Relaxed structures: In5Al3P2Sb6

One point defect at a time was put into In5Al3P2Sb6: In-on-Sb antisite (site 4 of 6); F interstitial. The perfect cell has 32 atoms. Its lattice was held, and the atoms relaxed.

A neutral In-on-Sb antisite (site 4 of 6) in In5Al3P2Sb6 (Pm), 32-atom cell, spin-polarized, relaxed in PBEsol:
32
Lattice="0 -8.7766 0 8.8131 0 -0.0005 -0.0007 4.3883 12.3638" pbc="T T T"
In 8.782 -4.388 0.107
In 8.69 0 0.181
In 2.426 0 1.355
Sb 2.367 -4.388 1.481
Sb 6.387 -4.388 1.561
Sb 6.241 0 1.579
In 2.345 -6.655 3.131
Al 6.342 -6.571 3.136
Al 6.342 -2.205 3.136
In 2.345 -2.122 3.131
Sb 8.698 -6.548 4.513
Sb 8.698 -2.229 4.513
P 4.46 -6.571 4.603
P 4.46 -2.206 4.603
In 4.44 -4.388 5.989
In 4.447 0 5.969
In 0.082 0 6.188
In 0.04 -4.388 6.29
Sb 6.598 0 7.71
Sb 6.542 -4.388 7.799
Sb 2.347 0 7.848
Sb 2.356 -4.388 7.878
Al 2.449 -2.184 9.411
In 6.472 -2.159 9.411
Al 2.449 2.184 9.411
In 6.472 2.159 9.411
Sb 0.123 -2.218 10.803
Sb 0.123 2.218 10.803
P 4.366 -2.156 10.879
P 4.366 2.156 10.879
Al 4.357 -4.388 11.972
Al 4.384 0 12.132

A neutral F interstitial in In5Al3P2Sb6 (Pm), 32-atom cell, relaxed in PBEsol:
33
Lattice="0 -8.7766 0 8.8131 0 -0.0005 -0.0007 4.3883 12.3638" pbc="T T T"
In 8.69 -4.436 0.099
In 0.013 -0.048 0.156
Sb 2.314 -4.436 1.389
Sb 6.401 -0.048 1.544
Sb 6.36 -4.436 1.634
Sb 2.367 -0.048 1.583
Al 6.383 -6.673 3.147
Al 6.383 -2.199 3.147
In 2.363 -6.515 3.242
In 2.363 -2.357 3.242
P 4.521 -6.678 4.603
Sb 8.688 -6.665 4.56
P 4.521 -2.194 4.603
Sb 8.688 -2.207 4.56
F 2.335 -4.436 4.699
In 4.264 -4.436 5.876
In 4.465 -0.048 5.995
In 0.153 -4.436 6.247
In 0.027 -0.048 6.342
Sb 6.504 -4.436 7.65
Sb 6.525 -0.048 7.844
Sb 2.37 -0.048 7.894
Sb 2.373 -4.436 7.995
In 6.387 -2.322 9.427
In 6.387 2.227 9.427
Al 2.432 -2.222 9.483
Al 2.432 2.127 9.483
Sb 0.054 -2.256 10.769
Sb 0.054 2.161 10.769
P 4.326 -2.245 10.976
P 4.326 2.15 10.976
Al 4.331 -4.436 12.19
Al 4.395 -0.048 12.154
